Relaxed structures: Ge7Si

Biaxial strain was applied to Ge7Si in the (001) plane. Positive strain is tensile. The atoms and the rest of the lattice relaxed, so that the only stress is the imposed one.

Ge7Si (P-4m2), -0.8% biaxial strain in the (001) plane, relaxed in r2SCAN (VASP):
{"group": "P-4m2", "cell": {"a": 3.962, "c": 11.308}, "sites": [["Ge", "1a", 0, 0, 0], ["Ge", "2f", 0.5, 0.5, 0.2524], ["Ge", "2g", 0, 0.5, 0.3791], ["Ge", "2g", 0, 0.5, 0.8738], ["Si", "1d", 0, 0, 0.5]]}

Ge7Si (P-4m2), -0.8% biaxial strain in the (001) plane, relaxed in PBEsol (GPAW):
{"group": "P-4m2", "cell": {"a": 3.973, "c": 11.328}, "sites": [["Ge", "1a", 0, 0, 0], ["Ge", "2f", 0.5, 0.5, 0.2524], ["Ge", "2g", 0, 0.5, 0.3791], ["Ge", "2g", 0, 0.5, 0.8738], ["Si", "1d", 0, 0, 0.5]]}

Ge7Si (P-4m2), -1.6% biaxial strain in the (001) plane, relaxed in r2SCAN (VASP):
{"group": "P-4m2", "cell": {"a": 3.93, "c": 11.372}, "sites": [["Ge", "1a", 0, 0, 0], ["Ge", "2f", 0.5, 0.5, 0.2523], ["Ge", "2g", 0, 0.5, 0.3791], ["Ge", "2g", 0, 0.5, 0.8738], ["Si", "1d", 0, 0, 0.5]]}

Ge7Si (P-4m2), -1.6% biaxial strain in the (001) plane, relaxed in PBEsol (GPAW):
{"group": "P-4m2", "cell": {"a": 3.941, "c": 11.399}, "sites": [["Ge", "1a", 0, 0, 0], ["Ge", "2f", 0.5, 0.5, 0.2524], ["Ge", "2g", 0, 0.5, 0.379], ["Ge", "2g", 0, 0.5, 0.8738], ["Si", "1d", 0, 0, 0.5]]}

Ge7Si (P-4m2), -2.4% biaxial strain in the (001) plane, relaxed in r2SCAN (VASP):
{"group": "P-4m2", "cell": {"a": 3.898, "c": 11.44}, "sites": [["Ge", "1a", 0, 0, 0], ["Ge", "2f", 0.5, 0.5, 0.2523], ["Ge", "2g", 0, 0.5, 0.379], ["Ge", "2g", 0, 0.5, 0.8738], ["Si", "1d", 0, 0, 0.5]]}

Ge7Si (P-4m2), -2.4% biaxial strain in the (001) plane, relaxed in PBEsol (GPAW):
{"group": "P-4m2", "cell": {"a": 3.909, "c": 11.468}, "sites": [["Ge", "1a", 0, 0, 0], ["Ge", "2f", 0.5, 0.5, 0.2523], ["Ge", "2g", 0, 0.5, 0.379], ["Ge", "2g", 0, 0.5, 0.8738], ["Si", "1d", 0, 0, 0.5]]}

Ge7Si (P-4m2), -2.4% biaxial strain in the (001) plane, other dimensions held, relaxed in r2SCAN (VASP):
{"group": "P-4m2", "cell": {"a": 3.898, "c": 11.247}, "sites": [["Ge", "1a", 0, 0, 0], ["Ge", "2f", 0.5, 0.5, 0.2523], ["Ge", "2g", 0, 0.5, 0.3791], ["Ge", "2g", 0, 0.5, 0.8738], ["Si", "1d", 0, 0, 0.5]]}

Ge7Si (P-4m2), -2.4% biaxial strain in the (001) plane, other dimensions held, relaxed in PBEsol (GPAW):
{"group": "P-4m2", "cell": {"a": 3.909, "c": 11.256}, "sites": [["Ge", "1a", 0, 0, 0], ["Ge", "2f", 0.5, 0.5, 0.2523], ["Ge", "2g", 0, 0.5, 0.379], ["Ge", "2g", 0, 0.5, 0.8738], ["Si", "1d", 0, 0, 0.5]]}
